Relaxed structures: InGa2NAs2

One point defect at a time was put into InGa2NAs2: In-on-Ga antisite (next to 4 As); As vacancy (next to 4 Ga); O interstitial. The perfect cell has 24 atoms. Its lattice was held, and the atoms relaxed.

InGa2NAs2 (P3m1), relaxed in PBEsol (VASP):
{"group": "P3m1", "cell": {"a": 3.843, "c": 9.44}, "sites": [["As", "1a", 0, 0, 0.7347], ["As", "1b", "1/3", "2/3", 0.0882], ["Ga", "1a", 0, 0, 0.9927], ["Ga", "1c", "2/3", "1/3", 0.6358], ["In", "1b", "1/3", "2/3", 0.3684], ["N", "1c", "2/3", "1/3", 0.4302]]}

A neutral In-on-Ga antisite (next to 4 As) in InGa2NAs2 (P3m1), 24-atom cell, relaxed in PBEsol (VASP):
{"group": "P3m1", "cell": {"a": 7.686, "c": 9.44}, "sites": [["As", "1a", 0, 0, 0.2834], ["As", "1c", "2/3", "1/3", 0.9136], ["As", "3d", 0, 0.5, 0.264], ["As", "3d", 0.1731, 0.3462, 0.9052], ["Ga", "1b", "1/3", "2/3", 0.3608], ["Ga", "3d", 0.0002, 0.5001, 0.0068], ["Ga", "3d", 0.3387, 0.1694, 0.3667], ["In", "1a", 0, 0, 0.0136], ["In", "1c", "2/3", "1/3", 0.6357], ["In", "3d", 0.1673, 0.3347, 0.6278], ["N", "1b", "1/3", "2/3", 0.5654], ["N", "3d", 0.3367, 0.1684, 0.5719]]}

A neutral As vacancy (next to 4 Ga) in InGa2NAs2 (P3m1), 24-atom cell, relaxed in PBEsol (VASP):
{"group": "P3m1", "cell": {"a": 7.686, "c": 9.44}, "sites": [["As", "1a", 0, 0, 0.9107], ["As", "3d", 0.0261, 0.5131, 0.9195], ["As", "3d", 0.3415, 0.1708, 0.2561], ["Ga", "1b", "1/3", "2/3", 0.0782], ["Ga", "1c", "2/3", "1/3", 0.3706], ["Ga", "3d", 0.1632, 0.3264, 0.3578], ["Ga", "3d", 0.3427, 0.1714, 0.9938], ["In", "1a", 0, 0, 0.6284], ["In", "3d", 0.0035, 0.5017, 0.6354], ["N", "1c", "2/3", "1/3", 0.5758], ["N", "3d", 0.1698, 0.3396, 0.5612]]}

A neutral O interstitial in InGa2NAs2 (P3m1), 24-atom cell, relaxed in PBEsol (VASP):
25
Lattice="7.6859 0 0 -3.843 6.6562 0 0 0 9.4397" pbc="T T T"
Ga 0.075 6.648 0.066
Ga 3.786 6.648 0.066
Ga 5.773 3.114 0.262
As 1.93 3.287 2.375
As 0.023 6.648 2.494
As 3.838 6.648 2.494
As 5.773 3.225 2.638
Ga 0.058 4.404 3.331
Ga 3.802 4.404 3.331
Ga 1.93 1.127 3.383
Ga 5.773 1.03 3.516
N 1.93 1.153 5.328
N 0.064 4.435 5.255
N 3.797 4.435 5.255
N 5.773 1.082 5.436
In -1.913 5.58 5.611
In -0.023 2.27 5.934
In 3.883 2.27 5.934
In 1.93 5.521 5.929
O -1.913 4.754 7.439
As -0.013 2.183 8.563
As 3.874 2.183 8.563
As 1.93 5.477 8.554
As -1.913 5.399 9.087
Ga 1.93 3.254 9.422
